Relaxed structures from a DFT study of Ge on B's site in BN (P63/mmc)

They can include metastable forms and reference structures, such as a clean host or a free molecule. Learned potentials proposed many of the starting structures, and made any amorphous part.

A periodic cell (B47GeN48, charge +1), relaxed in r2SCAN+rVV10:
96
Lattice="3.7508 -6.4965 6.5286 -7.5016 0 6.5286 -5.001 -8.662 0" pbc="T T T"
N -3.578 -8.04 1.292
B -3.705 -9.442 1.527
B -2.426 -7.229 1.528
N -2.498 -5.775 1.546
N 0.001 -1.446 1.544
B -1.289 -0.769 1.549
B -1.244 -5.053 1.648
B -3.728 -4.996 1.553
B 0.003 -2.893 1.648
N -1.248 -3.611 1.697
N -3.743 -3.589 1.774
B -2.497 -2.889 1.77
N -2.515 -1.46 1.773
N -2.501 -11.549 4.849
B -3.76 -12.266 4.858
N -5.001 -11.549 4.876
B -7.498 -10.108 4.902
B -5.002 -10.103 4.877
B -2.503 -10.095 4.855
N -8.751 -9.385 4.894
N -6.25 -9.384 4.886
N -3.75 -9.384 4.863
N -1.25 -9.383 4.873
B -8.741 -7.945 4.866
B -6.248 -7.941 4.875
B -3.751 -7.939 4.876
B -1.254 -7.938 4.884
N -7.5 -7.219 4.865
N -5 -7.219 4.872
N -2.5 -7.219 4.888
N 0 -7.218 4.881
B -7.498 -5.776 4.87
B -5 -5.776 4.886
B -2.503 -5.776 4.898
B -0.011 -5.778 4.871
N -6.25 -5.054 4.881
N -3.75 -5.054 4.904
N -1.25 -5.053 4.892
N 1.25 -5.052 4.855
B -6.249 -3.613 4.889
B -3.749 -3.612 4.911
B -1.253 -3.61 4.897
N -5 -2.888 4.903
N -2.5 -2.888 4.915
B -4.992 -1.452 4.886
Ge -1.249 -13.714 7.228
N -2.672 -14.531 7.819
N -1.254 -12.078 7.827
N -3.755 -12.269 8.048
B -3.825 -13.722 8.054
B -2.531 -11.481 8.055
N -6.253 -12.271 8.207
B -7.499 -11.553 8.223
B -5.006 -11.546 8.157
N -9.975 -10.139 8.239
N -7.491 -10.113 8.229
N -5.002 -10.104 8.199
B -8.732 -9.395 8.231
B -6.246 -9.384 8.216
B -3.766 -9.363 8.237
N -8.71 -7.947 8.235
N -6.237 -7.941 8.226
N -3.756 -7.928 8.246
B -7.475 -7.219 8.225
B -4.999 -7.212 8.223
N -7.498 -5.776 8.2
N -5.006 -5.772 8.226
B -6.253 -5.052 8.206
B -3.756 -5.059 8.227
B -1.275 -5.049 8.245
N -6.248 -3.612 8.204
N -3.744 -3.622 8.246
B -4.989 -2.909 8.232
N -2.519 -10.069 8.252
B -1.254 -9.371 8.286
N -1.259 -7.935 8.303
B -2.507 -7.216 8.265
B -0.013 -7.222 8.287
N -2.514 -5.776 8.263
N -0.041 -5.777 8.258
B -7.462 -14.46 11.43
N -6.25 -13.715 11.385
B -6.243 -12.267 11.383
B -8.752 -12.226 11.421
N -7.501 -11.549 11.38
N -5 -11.55 11.393
B -7.502 -10.096 11.388
B -5.001 -10.106 11.399
N -6.252 -9.383 11.396
N -3.751 -9.384 11.408
B -3.751 -7.95 11.397
B -6.26 -7.944 11.393
N -5.001 -7.218 11.387
N -2.5 -7.22 11.398
B -5.041 -5.797 11.425
N -8.752 -13.714 11.691

A periodic cell (B47GeN48, charge -1), relaxed in r2SCAN+rVV10:
96
Lattice="3.7508 -6.4965 6.5286 -7.5016 0 6.5286 -5.001 -8.662 0" pbc="T T T"
Ge -4.979 -7.211 0.855
B -1.259 -5.057 1.683
N -1.25 -3.61 1.686
B -0.001 -2.879 1.663
N 0.004 -1.444 1.744
B -3.709 -9.406 1.821
B -2.461 -7.244 1.843
N -2.5 -5.778 1.777
N -3.748 -3.581 1.809
B -2.504 -2.886 1.756
N -2.523 -1.461 1.783
B -1.281 -0.732 1.821
N -6.359 -7.997 1.876
N -3.637 -8.008 1.927
N -5.007 -5.654 1.923
B -3.758 -5.021 1.86
N -2.496 -11.556 4.746
N 1.257 -5.055 4.728
B -3.747 -12.274 4.783
B 0.008 -5.774 4.847
N -4.996 -11.553 4.887
B -7.502 -10.104 4.927
B -4.999 -10.107 4.919
B -2.499 -10.114 4.86
N -8.755 -9.382 4.892
N -6.25 -9.386 4.941
N -3.747 -9.39 4.926
N -1.249 -9.387 4.884
B -8.759 -7.938 4.86
B -6.251 -7.939 4.923
B -3.753 -7.942 4.922
B -1.249 -7.941 4.91
N -7.507 -7.218 4.922
N -2.497 -7.219 4.939
N 0.004 -7.218 4.875
B -7.504 -5.775 4.914
B -5.001 -5.779 4.925
B -2.498 -5.776 4.935
N -6.254 -5.051 4.936
N -3.749 -5.052 4.943
N -1.244 -5.054 4.913
B -6.253 -3.609 4.91
B -3.752 -3.609 4.934
B -1.247 -3.61 4.914
N -5.003 -2.883 4.915
N -2.499 -2.887 4.937
B -5.006 -1.438 4.855
N -5.001 -7.22 4.954
N -5.01 -5.772 8.025
N -2.512 -5.777 8.036
B -3.756 -5.057 8.03
N -3.744 -3.618 8.037
N -6.251 -12.273 8.103
B -7.496 -11.555 8.081
N -7.488 -10.113 8.125
N -5 -10.105 8.146
B -6.243 -9.386 8.122
N -6.238 -7.942 8.108
N -3.757 -7.929 8.096
B -5.001 -7.211 8.064
B -2.505 -7.215 8.1
N -7.502 -5.776 8.14
B -1.269 -5.055 8.123
B -6.258 -5.05 8.082
N -6.251 -3.61 8.115
B -4.989 -2.903 8.127
B -4.993 -11.554 8.165
B -8.733 -9.395 8.221
B -3.759 -9.366 8.179
N -1.262 -7.935 8.183
B -7.482 -7.22 8.171
B -0.013 -7.22 8.248
N -0.043 -5.778 8.249
B -3.785 -13.734 8.326
N -3.754 -12.269 8.258
N -9.97 -10.142 8.254
N -2.521 -10.066 8.3
B -1.256 -9.372 8.277
N -8.704 -7.951 8.286
B -2.502 -11.51 8.36
N -3.751 -5.053 10.876
B -7.515 -14.429 11.142
B -8.752 -12.286 11.142
B -4.989 -5.768 11.124
N -6.259 -13.715 11.275
B -6.256 -12.273 11.314
N -7.505 -11.553 11.264
B -3.751 -7.937 11.304
N -4.999 -7.214 11.251
N -2.503 -7.213 11.264
N -5.006 -11.549 11.411
B -7.504 -10.111 11.37
B -5.003 -10.106 11.409
N -6.252 -9.383 11.402
N -3.753 -9.38 11.406
B -6.247 -7.937 11.363

A periodic cell (B47GeN48, atomic moments summing to 0.7 μB), relaxed in r2SCAN+rVV10:
96
Lattice="3.7508 -6.4965 6.5286 -7.5016 0 6.5286 -5.001 -8.662 0" pbc="T T T"
Ge -4.968 -7.21 0.872
N -6.392 -8.016 1.623
B -3.705 -9.434 1.723
N -3.61 -8.023 1.741
N -2.497 -5.777 1.711
N -5.006 -5.619 1.715
B -1.247 -5.054 1.678
N -1.248 -3.611 1.694
B 0.002 -2.89 1.654
N 0.004 -1.447 1.665
B -1.284 -0.759 1.702
B -2.434 -7.235 1.751
B -3.736 -5.003 1.765
N -3.746 -3.577 1.813
B -2.499 -2.887 1.77
N -2.524 -1.463 1.78
B -3.751 -12.272 4.805
N -2.498 -11.552 4.78
N 1.252 -5.054 4.771
N -4.998 -11.551 4.884
B -7.501 -10.106 4.924
B -5 -10.106 4.906
B -2.5 -10.106 4.865
N -8.753 -9.383 4.901
N -6.25 -9.385 4.922
N -3.749 -9.386 4.908
N -1.25 -9.385 4.892
B -8.752 -7.941 4.866
B -6.25 -7.94 4.916
B -3.752 -7.94 4.92
B -1.251 -7.94 4.912
N -7.503 -7.219 4.902
N -5.001 -7.219 4.931
N -2.499 -7.219 4.928
N 0.002 -7.218 4.889
B -7.502 -5.775 4.899
B -5.001 -5.777 4.924
B -2.5 -5.775 4.931
B 0 -5.776 4.863
N -6.253 -5.052 4.918
N -3.75 -5.053 4.935
N -1.247 -5.053 4.914
B -6.252 -3.609 4.909
B -3.751 -3.609 4.936
B -1.249 -3.61 4.913
N -5.002 -2.885 4.923
N -2.499 -2.888 4.937
B -5.001 -1.443 4.877
N -6.254 -12.273 8.13
B -7.497 -11.554 8.124
B -6.245 -9.385 8.148
N -6.236 -7.942 8.141
N -3.758 -7.926 8.141
B -5 -7.21 8.112
N -5.008 -5.772 8.088
N -2.516 -5.777 8.112
B -6.255 -5.052 8.122
B -3.758 -5.059 8.092
N -6.249 -3.613 8.142
N -3.742 -3.622 8.104
B -3.812 -13.723 8.201
N -3.757 -12.267 8.166
B -5.004 -11.547 8.15
B -2.525 -11.491 8.245
N -7.488 -10.114 8.156
N -5.002 -10.103 8.155
B -8.729 -9.398 8.229
B -3.766 -9.36 8.194
N -1.263 -7.933 8.231
B -7.473 -7.219 8.191
B -2.508 -7.214 8.156
N -7.498 -5.776 8.162
N -0.049 -5.777 8.245
B -1.278 -5.052 8.161
B -4.987 -2.912 8.16
N -9.966 -10.148 8.251
N -2.524 -10.061 8.284
B -1.257 -9.367 8.29
N -8.698 -7.952 8.277
B -0.017 -7.22 8.263
N -8.753 -13.716 11.06
B -7.499 -14.439 11.208
B -8.753 -12.268 11.203
B -5.006 -5.778 11.196
N -6.254 -13.716 11.311
B -6.251 -12.271 11.334
N -7.504 -11.551 11.304
B -3.752 -7.941 11.337
N -5.001 -7.217 11.3
N -2.501 -7.216 11.314
N -5.003 -11.55 11.403
B -7.503 -10.106 11.387
B -5.002 -10.106 11.411
N -6.252 -9.384 11.414
N -3.752 -9.382 11.411
B -6.252 -7.94 11.384

A periodic cell (B47GeN48, charge -1), relaxed in r2SCAN+rVV10:
96
Lattice="3.7508 -6.4965 6.5286 -7.5016 0 6.5286 -5.001 -8.662 0" pbc="T T T"
B -1.298 -0.75 1.297
B -2.522 -2.908 1.531
N -0.019 -1.449 1.502
B -3.733 -9.417 1.637
N -3.765 -3.614 1.614
N -1.266 -3.624 1.596
B -0.017 -2.891 1.575
B -1.273 -5.069 1.702
B -2.5 -7.251 1.803
N -2.519 -5.79 1.821
B -3.78 -5.051 1.804
N -3.672 -8.035 1.924
N -5.044 -5.665 1.953
Ge -5.299 -7.401 2.577
B -6.18 -7.873 4.677
B -7.495 -10.068 4.847
N -8.758 -9.358 4.812
N -6.25 -9.36 4.843
B -8.742 -7.909 4.831
N -7.503 -7.186 4.831
N 1.237 -5.032 4.835
B -3.764 -12.25 4.877
N -5.01 -11.528 4.9
N -2.515 -11.525 4.884
B -5.018 -10.078 4.931
B -2.52 -10.079 4.948
N -1.264 -9.361 4.93
N -0.013 -7.197 4.868
B -7.51 -5.761 4.933
B -0.013 -5.752 4.873
N -1.26 -5.028 4.93
B -6.259 -3.594 4.944
B -1.261 -3.583 4.907
N -5.01 -2.864 4.926
N -2.508 -2.859 4.907
B -5.005 -1.418 4.857
N -3.763 -9.353 5.024
B -1.262 -7.917 4.963
N -6.256 -5.033 5.033
B -3.756 -3.58 4.978
N -2.5 -7.192 5.107
B -2.507 -5.747 5.057
N -3.752 -5.018 5.119
B -3.759 -7.906 5.189
B -5.001 -5.752 5.193
N -4.989 -7.18 5.322
N -2.604 -14.497 7.665
B -3.798 -13.746 7.843
N 1.214 -7.979 7.905
N -0.052 -5.79 7.931
B -0.025 -7.235 7.973
N -6.261 -12.282 8.108
N -3.762 -12.291 8.054
B -7.506 -11.56 8.141
B -5.005 -11.564 8.102
N -9.989 -10.14 8.084
N -7.501 -10.119 8.148
N -2.527 -10.085 8.111
B -8.75 -9.398 8.139
B -3.77 -9.377 8.146
B -1.265 -9.389 8.125
N -1.27 -7.947 8.103
B -1.277 -5.064 8.081
B -5.004 -2.908 8.128
B -2.521 -11.524 8.195
N -5.01 -10.116 8.155
B -6.255 -9.392 8.167
N -8.742 -7.955 8.18
N -6.256 -7.95 8.207
N -3.766 -7.939 8.2
B -7.503 -7.23 8.194
B -5.015 -7.22 8.199
B -2.516 -7.225 8.164
N -7.515 -5.785 8.216
N -5.018 -5.777 8.227
N -2.521 -5.783 8.177
B -6.269 -5.058 8.204
B -3.766 -5.063 8.199
N -6.265 -3.616 8.161
N -3.755 -3.624 8.165
N -5.012 -7.202 11.343
B -7.511 -14.413 11.376
N -8.763 -13.693 11.355
N -6.259 -13.693 11.389
B -8.767 -12.252 11.395
B -6.263 -12.252 11.408
N -7.516 -11.529 11.405
N -5.013 -11.527 11.436
B -7.517 -10.086 11.413
B -5.014 -10.088 11.409
N -6.265 -9.365 11.383
N -3.761 -9.367 11.402
B -6.264 -7.921 11.366
B -3.76 -7.922 11.369
N -2.511 -7.197 11.371
B -5.011 -5.755 11.373

A periodic cell (B47GeN48, charge -1), relaxed in r2SCAN+rVV10:
96
Lattice="3.7508 -6.4965 6.5286 -7.5016 0 6.5286 -5.001 -8.662 0" pbc="T T T"
B -1.304 -0.709 1.282
B -3.734 -9.379 1.524
N -3.768 -3.566 1.537
B -2.524 -2.866 1.507
N -0.022 -1.417 1.455
B -2.496 -7.214 1.646
N -5.031 -5.638 1.616
B -3.779 -5.009 1.611
N -1.269 -3.586 1.571
B -0.021 -2.854 1.555
N -3.668 -7.985 1.665
N -2.52 -5.751 1.687
B -1.275 -5.032 1.653
Ge -5.224 -7.301 2.472
B -3.742 -12.267 4.842
N 0.007 -7.216 4.838
B 0.009 -5.77 4.835
N 1.258 -5.048 4.8
N -4.992 -11.541 4.875
N -2.493 -11.542 4.853
B -7.485 -10.097 4.935
B -2.497 -10.098 4.923
N -8.738 -9.379 4.9
N -1.242 -9.38 4.894
B -8.732 -7.934 4.942
B -1.244 -7.936 4.918
N -1.243 -5.049 4.882
B -6.238 -3.614 4.943
B -3.74 -3.609 4.947
B -1.24 -3.604 4.881
N -4.989 -2.887 4.915
N -2.49 -2.883 4.901
B -4.988 -1.44 4.881
B -4.992 -10.098 4.978
N -6.237 -9.377 5.022
N -3.743 -9.373 5.032
N -2.49 -7.215 5.048
B -7.488 -5.776 5.017
B -2.49 -5.771 4.999
B -6.218 -7.924 5.1
N -7.487 -7.214 5.052
N -6.236 -5.054 5.065
N -3.74 -5.051 5.063
B -3.745 -7.93 5.182
B -4.986 -5.78 5.199
N -4.976 -7.21 5.42
N -2.616 -14.467 7.624
B -3.801 -13.716 7.815
N 1.208 -7.938 7.915
N -0.059 -5.755 7.935
N -3.772 -12.253 7.986
B -2.52 -11.489 8.037
N -9.99 -10.114 8.05
B -0.032 -7.198 7.98
N -6.269 -12.251 8.119
B -5.011 -11.533 8.096
N -2.536 -10.045 8.061
B -8.754 -9.369 8.121
B -1.272 -9.35 8.085
N -8.735 -7.926 8.135
N -1.278 -7.91 8.107
B -1.283 -5.032 8.088
B -5.009 -2.878 8.123
B -7.513 -11.531 8.158
N -7.506 -10.09 8.17
N -5.016 -10.085 8.175
B -6.261 -9.363 8.204
B -3.775 -9.344 8.161
N -3.772 -7.907 8.243
B -7.505 -7.197 8.202
B -5.019 -7.188 8.246
B -2.523 -7.192 8.185
N -7.518 -5.751 8.214
N -2.527 -5.751 8.191
B -6.273 -5.025 8.218
B -3.772 -5.032 8.22
N -6.27 -3.585 8.158
N -3.761 -3.595 8.175
N -6.26 -7.92 8.251
N -5.023 -5.745 8.257
N -8.739 -13.711 11.338
B -6.241 -7.938 11.349
N -4.99 -7.22 11.332
B -7.491 -14.431 11.382
N -6.236 -13.713 11.415
B -8.744 -12.271 11.377
B -6.24 -12.27 11.414
N -7.491 -11.548 11.384
N -4.987 -11.548 11.445
B -7.493 -10.105 11.388
B -4.989 -10.106 11.4
N -6.241 -9.384 11.365
N -3.737 -9.386 11.396
B -3.738 -7.939 11.364
N -2.487 -7.216 11.377
B -4.988 -5.771 11.361

A periodic cell (B99GeN100, charge +1), relaxed in r2SCAN+rVV10:
200
Lattice="12.5026 0 0 6.2513 10.8276 0 0 0 13.0573" pbc="T T T"
Ge 12.506 1.443 0.685
N 1.428 0.62 1.294
N 11.076 0.618 1.29
N 12.504 3.093 1.292
B 2.575 1.436 1.532
B 9.929 1.435 1.533
N 2.506 2.889 1.542
N 10 2.889 1.532
B 11.223 3.677 1.532
B 13.785 3.676 1.539
N 6.253 9.378 1.537
B 7.546 10.045 1.53
B 17.462 10.045 1.537
B 8.747 3.612 1.644
N 3.79 0.717 1.721
N 6.253 0.719 1.741
N 8.716 0.717 1.732
B 5.021 1.447 1.727
B 7.485 1.448 1.732
N 5.006 2.889 1.685
N 7.501 2.89 1.681
B 3.759 3.613 1.653
B 6.253 3.612 1.682
N 3.756 5.054 1.697
N 6.253 5.052 1.667
N 8.75 5.053 1.681
N 11.239 5.087 1.729
N 13.768 5.086 1.74
B 5.006 5.772 1.692
B 7.5 5.772 1.682
B 9.99 5.788 1.73
B 12.504 5.792 1.746
B 15.017 5.787 1.748
N 5.003 7.214 1.697
N 7.503 7.214 1.684
N 10.006 7.218 1.743
B 6.253 7.931 1.652
B 8.759 7.921 1.728
B 11.255 7.941 1.748
B 16.25 7.922 1.748
N 8.776 9.353 1.719
N 11.26 9.38 1.738
N 16.233 9.355 1.741
B 10.019 10.096 1.729
B 12.504 10.104 1.747
B 14.989 10.096 1.747
N 12.504 7.225 1.752
N 15.004 7.218 1.763
B 13.754 7.94 1.759
N 13.748 9.38 1.752
B 1.251 0.722 4.878
B 3.752 0.722 4.912
B 6.252 0.722 4.933
B 8.752 0.722 4.912
B 11.253 0.722 4.879
N 2.501 1.444 4.889
N 5.001 1.444 4.924
N 7.502 1.444 4.923
N 10.003 1.444 4.886
N 12.503 1.444 4.863
B 2.501 2.888 4.899
B 5.002 2.888 4.92
B 7.502 2.888 4.917
B 10.002 2.888 4.893
B 12.503 2.887 4.881
N 3.751 3.609 4.913
N 6.252 3.609 4.92
N 8.753 3.609 4.906
N 11.253 3.609 4.888
N 13.753 3.609 4.894
B 3.751 5.053 4.924
B 6.252 5.053 4.921
B 8.752 5.053 4.917
B 11.253 5.053 4.914
B 13.753 5.053 4.919
N 5.001 5.775 4.924
N 7.502 5.775 4.919
N 10.003 5.775 4.923
N 12.503 5.775 4.927
N 15.003 5.775 4.931
B 5.001 7.218 4.922
B 7.502 7.218 4.917
B 10.003 7.218 4.931
B 12.503 7.219 4.942
B 15.003 7.218 4.939
N 6.252 7.941 4.909
N 8.752 7.94 4.921
N 11.253 7.94 4.941
N 13.753 7.94 4.945
N 16.254 7.94 4.929
B 6.252 9.384 4.895
B 8.753 9.384 4.91
B 11.253 9.384 4.939
B 13.753 9.384 4.942
B 16.254 9.384 4.916
N 7.502 10.106 4.885
N 10.002 10.106 4.921
N 12.503 10.106 4.941
N 15.004 10.106 4.925
N 17.504 10.106 4.889
N 1.25 0.722 8.166
N 3.751 0.722 8.163
N 6.251 0.722 8.166
N 8.752 0.722 8.163
N 11.253 0.722 8.165
B 2.502 1.444 8.157
B 5.002 1.444 8.161
B 7.501 1.444 8.16
B 10 1.444 8.156
B 12.502 1.444 8.152
N 2.501 2.888 8.161
N 5.001 2.888 8.164
N 7.501 2.888 8.163
N 10.002 2.888 8.159
N 12.502 2.887 8.166
B 3.752 3.61 8.159
B 6.251 3.61 8.162
B 8.75 3.61 8.157
B 11.251 3.611 8.156
B 13.754 3.611 8.157
N 3.751 5.053 8.165
N 6.251 5.053 8.167
N 8.752 5.053 8.162
N 11.252 5.053 8.162
N 13.753 5.053 8.164
B 5.001 5.775 8.163
B 7.501 5.775 8.161
B 10.001 5.775 8.159
B 12.502 5.775 8.162
B 15.004 5.775 8.162
N 5.001 7.218 8.165
N 7.501 7.218 8.163
N 10.002 7.218 8.165
N 12.503 7.218 8.17
N 15.003 7.218 8.168
B 6.251 7.939 8.159
B 8.752 7.94 8.16
B 11.252 7.94 8.165
B 13.753 7.94 8.167
B 16.253 7.939 8.162
N 6.251 9.384 8.16
N 8.751 9.384 8.162
N 11.252 9.384 8.169
N 13.753 9.384 8.17
N 16.254 9.384 8.164
B 7.502 10.104 8.156
B 10.002 10.105 8.161
B 12.502 10.106 8.166
B 15.002 10.105 8.162
B 17.503 10.104 8.157
B 1.29 0.699 11.414
B 3.762 0.718 11.39
B 6.251 0.72 11.43
B 8.74 0.718 11.39
B 11.211 0.699 11.412
N 2.501 1.444 11.367
N 5.001 1.444 11.418
N 7.5 1.444 11.417
N 10 1.444 11.366
B 2.508 2.893 11.376
B 5.003 2.888 11.418
B 7.498 2.888 11.416
B 9.993 2.893 11.376
B 12.502 2.935 11.412
N 3.75 3.61 11.405
N 6.251 3.609 11.432
N 8.751 3.61 11.403
N 11.251 3.611 11.368
N 13.753 3.612 11.367
B 3.751 5.056 11.419
B 6.251 5.054 11.433
B 8.75 5.056 11.416
B 11.25 5.066 11.388
B 13.754 5.066 11.39
N 5 5.776 11.434
N 7.501 5.776 11.432
N 10.001 5.776 11.415
N 12.502 5.777 11.411
N 15.002 5.776 11.42
B 4.999 7.217 11.421
B 7.503 7.217 11.419
B 10.004 7.22 11.428
B 12.502 7.223 11.439
B 15 7.22 11.432
N 6.25 7.941 11.408
N 8.752 7.94 11.418
N 11.252 7.941 11.447
N 13.752 7.941 11.448
N 16.252 7.94 11.421
B 6.251 9.375 11.379
B 8.761 9.377 11.393
B 11.255 9.383 11.44
B 13.749 9.383 11.441
B 16.243 9.377 11.391
N 7.502 10.105 11.371
N 10.002 10.106 11.415
N 12.502 10.106 11.448
N 15.001 10.106 11.414
N 17.502 10.105 11.368
N 12.502 1.444 11.674

A periodic cell (B99GeN100, charge -1), relaxed in r2SCAN+rVV10:
200
Lattice="12.5026 0 0 6.2513 10.8276 0 0 0 13.0573" pbc="T T T"
Ge 12.524 1.452 0.838
N 6.253 0.72 1.637
N 5.005 2.889 1.649
N 7.501 2.889 1.635
B 6.253 3.61 1.624
N 6.253 5.053 1.61
N 8.751 5.055 1.633
B 5.003 5.775 1.633
B 7.503 5.775 1.617
N 7.503 7.217 1.631
N 10.006 7.22 1.628
B 11.255 7.942 1.643
N 11.261 9.381 1.643
B 12.504 10.105 1.644
B 5.014 1.444 1.675
B 7.492 1.444 1.669
N 10.003 2.89 1.728
B 3.745 3.606 1.684
B 8.76 3.606 1.657
N 3.755 5.055 1.663
B 9.998 5.785 1.668
B 12.504 5.788 1.738
B 15.01 5.786 1.7
N 5.003 7.217 1.651
N 12.504 7.227 1.661
N 15.002 7.221 1.664
B 6.253 7.949 1.663
B 8.759 7.931 1.659
B 13.753 7.942 1.66
B 16.249 7.931 1.688
N 6.253 9.383 1.732
N 8.778 9.356 1.745
N 13.747 9.381 1.655
B 10.014 10.1 1.717
B 14.993 10.1 1.724
N 3.789 0.716 1.76
N 8.716 0.716 1.751
B 2.533 1.423 1.836
B 9.973 1.424 1.801
N 2.504 2.889 1.762
B 11.256 3.647 1.821
B 13.752 3.648 1.841
N 11.24 5.09 1.763
N 13.768 5.091 1.784
N 16.23 9.356 1.763
B 7.537 10.09 1.819
B 17.472 10.091 1.807
N 1.357 0.661 1.914
N 11.149 0.662 1.859
N 12.504 3.011 1.905
B 1.247 0.724 4.89
B 3.749 0.723 4.907
B 6.252 0.722 4.903
B 8.754 0.723 4.905
B 11.256 0.724 4.889
N 2.502 1.444 4.918
N 5.002 1.444 4.91
N 7.501 1.444 4.908
N 10.001 1.444 4.911
N 12.503 1.443 4.919
B 2.5 2.886 4.914
B 5.001 2.887 4.905
B 7.502 2.887 4.9
B 10.004 2.886 4.905
B 12.503 2.883 4.894
N 3.752 3.609 4.917
N 6.252 3.609 4.902
N 8.751 3.609 4.905
N 11.251 3.609 4.917
N 13.754 3.609 4.923
B 3.751 5.052 4.909
B 6.252 5.052 4.896
B 8.752 5.052 4.898
B 11.252 5.05 4.908
B 13.753 5.05 4.915
N 5.002 5.774 4.904
N 7.502 5.774 4.897
N 10.001 5.774 4.906
N 12.503 5.774 4.917
N 15.004 5.774 4.918
B 5.002 7.218 4.902
B 7.501 7.218 4.896
B 10.001 7.217 4.898
B 12.503 7.217 4.905
B 15.004 7.217 4.91
N 6.252 7.938 4.905
N 8.752 7.939 4.901
N 11.252 7.94 4.901
N 13.753 7.939 4.909
N 16.254 7.939 4.912
B 6.252 9.385 4.903
B 8.75 9.385 4.899
B 11.252 9.384 4.899
B 13.754 9.384 4.904
B 16.256 9.384 4.906
N 7.501 10.104 4.911
N 10.002 10.105 4.906
N 12.503 10.105 4.903
N 15.003 10.105 4.912
N 17.504 10.104 4.911
N 1.253 0.72 8.032
N 11.251 0.72 8.031
B 12.503 1.443 8.039
N 12.503 2.889 8.034
N 3.752 0.721 8.109
N 6.252 0.722 8.142
N 8.752 0.721 8.107
B 2.5 1.443 8.073
B 5.001 1.443 8.131
B 7.503 1.443 8.13
B 10.004 1.442 8.07
N 2.501 2.887 8.089
N 5.001 2.887 8.138
N 7.502 2.887 8.137
N 10.003 2.887 8.088
B 3.75 3.608 8.123
B 6.252 3.608 8.144
B 8.754 3.608 8.122
B 11.254 3.608 8.073
B 13.752 3.609 8.072
N 3.751 5.053 8.136
N 6.252 5.052 8.146
N 8.752 5.053 8.136
N 11.252 5.053 8.108
N 13.753 5.053 8.108
B 5.001 5.774 8.141
B 7.502 5.774 8.141
B 10.003 5.774 8.129
B 12.502 5.774 8.117
B 15.002 5.774 8.129
N 5.001 7.218 8.132
N 7.502 7.218 8.132
N 10.002 7.218 8.139
N 12.503 7.219 8.139
N 15.003 7.218 8.139
B 6.251 7.941 8.116
B 8.752 7.94 8.126
B 11.253 7.94 8.139
B 13.753 7.94 8.139
B 16.253 7.941 8.126
N 6.252 9.384 8.081
N 8.753 9.383 8.105
N 11.253 9.384 8.139
N 13.753 9.384 8.138
N 16.254 9.383 8.103
B 7.502 10.107 8.068
B 10.002 10.106 8.116
B 12.503 10.105 8.14
B 15.004 10.105 8.115
B 17.504 10.107 8.067
N 12.502 1.444 10.854
B 1.237 0.73 11.114
B 11.265 0.73 11.11
B 12.503 2.873 11.115
N 2.495 1.444 11.237
N 10.008 1.443 11.238
N 11.256 3.605 11.237
N 13.749 3.605 11.237
N 7.499 10.112 11.234
N 17.506 10.112 11.234
B 3.743 0.725 11.349
B 2.497 2.886 11.282
B 10.006 2.886 11.284
B 11.255 5.046 11.349
B 13.751 5.045 11.349
B 6.252 9.389 11.279
B 8.746 9.39 11.347
B 16.259 9.39 11.348
B 6.252 0.724 11.423
B 8.76 0.725 11.352
N 4.998 1.444 11.406
N 7.505 1.444 11.408
B 4.999 2.888 11.406
B 7.504 2.888 11.409
N 3.748 3.608 11.375
N 6.252 3.609 11.422
N 8.755 3.608 11.378
B 3.75 5.052 11.405
B 6.252 5.053 11.424
B 8.754 5.052 11.406
N 5.001 5.776 11.419
N 7.502 5.776 11.42
N 10.004 5.773 11.403
N 12.503 5.772 11.376
N 15.001 5.773 11.403
B 5.002 7.221 11.403
B 7.501 7.221 11.403
B 10.001 7.218 11.418
B 12.503 7.217 11.418
B 15.005 7.218 11.42
N 6.252 7.944 11.373
N 8.751 7.944 11.401
N 11.252 7.941 11.422
N 13.754 7.941 11.423
N 16.255 7.944 11.402
B 11.251 9.386 11.418
B 13.755 9.386 11.419
N 10 10.108 11.376
N 12.503 10.107 11.425
N 15.006 10.108 11.377
